Relaxed structures: NbRuFePt

One point defect at a time was put into NbRuFePt: Ru-on-Nb antisite; Ru vacancy; Nb-on-Ru antisite. The perfect cell has 32 atoms. Its lattice was held, and the atoms relaxed.

NbRuFePt (Pmmm), spin-polarized, relaxed in r2SCAN:
{"group": "Pmmm", "cell": {"a": 3.723, "b": 3.829, "c": 4.091}, "sites": [["Fe", "1g", 0, 0.5, 0.5], ["Nb", "1a", 0, 0, 0], ["Pt", "1d", 0.5, 0, 0.5], ["Ru", "1f", 0.5, 0.5, 0]]}

NbRuFePt (Pmmm), spin-polarized, relaxed in PBEsol:
{"group": "Pmmm", "cell": {"a": 3.767, "b": 3.772, "c": 3.931}, "sites": [["Fe", "1g", 0, 0.5, 0.5], ["Nb", "1a", 0, 0, 0], ["Pt", "1d", 0.5, 0, 0.5], ["Ru", "1f", 0.5, 0.5, 0]]}

A neutral Ru-on-Nb antisite in NbRuFePt (Pmmm), 32-atom cell, spin-polarized, relaxed in r2SCAN:
{"group": "Fmmm", "cell": {"a": 8.183, "b": 14.891, "c": 15.315}, "sites": [["Fe", "16j", 0.25, 0.25, 0.1253], ["Fe", "16n", 0.2417, 0, 0.1217], ["Nb", "4b", 0, 0, 0.5], ["Nb", "8c", 0, 0.25, 0.25], ["Nb", "8h", 0, 0.2459, 0.5], ["Nb", "8i", 0, 0, 0.2482], ["Pt", "16k", 0.25, 0.1239, 0.25], ["Pt", "16o", 0.2473, 0.1247, 0], ["Ru", "4a", 0, 0, 0], ["Ru", "16m", 0, 0.1229, 0.3746], ["Ru", "16m", 0, 0.1258, 0.1239]]}

A neutral Ru-on-Nb antisite in NbRuFePt (Pmmm), 32-atom cell, spin-polarized, relaxed in PBEsol:
{"group": "Fmmm", "cell": {"a": 7.862, "b": 15.068, "c": 15.089}, "sites": [["Fe", "16j", 0.25, 0.25, 0.1251], ["Fe", "16n", 0.2407, 0, 0.1227], ["Nb", "4b", 0, 0, 0.5], ["Nb", "8c", 0, 0.25, 0.25], ["Nb", "8h", 0, 0.2475, 0.5], ["Nb", "8i", 0, 0, 0.2511], ["Pt", "16k", 0.25, 0.1247, 0.25], ["Pt", "16o", 0.2471, 0.1239, 0], ["Ru", "4a", 0, 0, 0], ["Ru", "16m", 0, 0.1229, 0.1241], ["Ru", "16m", 0, 0.1249, 0.3753]]}

A neutral Ru vacancy in NbRuFePt (Pmmm), 32-atom cell, spin-polarized, relaxed in r2SCAN:
{"group": "Fmmm", "cell": {"a": 8.183, "b": 14.891, "c": 15.315}, "sites": [["Fe", "16k", 0.25, 0.1257, 0.25], ["Fe", "16o", 0.2476, 0.1243, 0], ["Nb", "16m", 0, 0.1231, 0.3747], ["Nb", "16m", 0, 0.126, 0.1248], ["Pt", "16j", 0.25, 0.25, 0.1247], ["Pt", "16n", 0.2484, 0, 0.3758], ["Ru", "4a", 0, 0, 0], ["Ru", "8c", 0, 0.25, 0.25], ["Ru", "8h", 0, 0.2427, 0.5], ["Ru", "8i", 0, 0, 0.25]]}

A neutral Ru vacancy in NbRuFePt (Pmmm), 32-atom cell, spin-polarized, relaxed in PBEsol:
{"group": "Fmmm", "cell": {"a": 7.862, "b": 15.068, "c": 15.089}, "sites": [["Fe", "16k", 0.25, 0.1255, 0.25], ["Fe", "16o", 0.2439, 0.1258, 0.5], ["Nb", "16m", 0, 0.1228, 0.1241], ["Nb", "16m", 0, 0.1259, 0.3748], ["Pt", "16j", 0.25, 0.25, 0.1251], ["Pt", "16n", 0.2489, 0, 0.1234], ["Ru", "4b", 0, 0, 0.5], ["Ru", "8c", 0, 0.25, 0.25], ["Ru", "8h", 0, 0.2451, 0], ["Ru", "8i", 0, 0, 0.2494]]}

A neutral Nb-on-Ru antisite in NbRuFePt (Pmmm), 32-atom cell, spin-polarized, relaxed in r2SCAN:
{"group": "Fmmm", "cell": {"a": 8.183, "b": 14.891, "c": 15.315}, "sites": [["Fe", "16k", 0.25, 0.1241, 0.25], ["Fe", "16o", 0.242, 0.1287, 0], ["Nb", "4b", 0, 0, 0.5], ["Nb", "16m", 0, 0.1251, 0.1227], ["Nb", "16m", 0, 0.1277, 0.3678], ["Pt", "16j", 0.25, 0.25, 0.1257], ["Pt", "16n", 0.2483, 0, 0.3748], ["Ru", "4a", 0, 0, 0], ["Ru", "8c", 0, 0.25, 0.25], ["Ru", "8h", 0, 0.2421, 0.5], ["Ru", "8i", 0, 0, 0.2493]]}

A neutral Nb-on-Ru antisite in NbRuFePt (Pmmm), 32-atom cell, spin-polarized, relaxed in PBEsol:
{"group": "Fmmm", "cell": {"a": 7.862, "b": 15.068, "c": 15.089}, "sites": [["Fe", "16k", 0.25, 0.1247, 0.25], ["Fe", "16o", 0.2451, 0.1272, 0.5], ["Nb", "4a", 0, 0, 0], ["Nb", "16m", 0, 0.1251, 0.376], ["Nb", "16m", 0, 0.1278, 0.1311], ["Pt", "16j", 0.25, 0.25, 0.1252], ["Pt", "16n", 0.2497, 0, 0.1259], ["Ru", "4b", 0, 0, 0.5], ["Ru", "8c", 0, 0.25, 0.25], ["Ru", "8h", 0, 0.2457, 0], ["Ru", "8i", 0, 0, 0.2492]]}
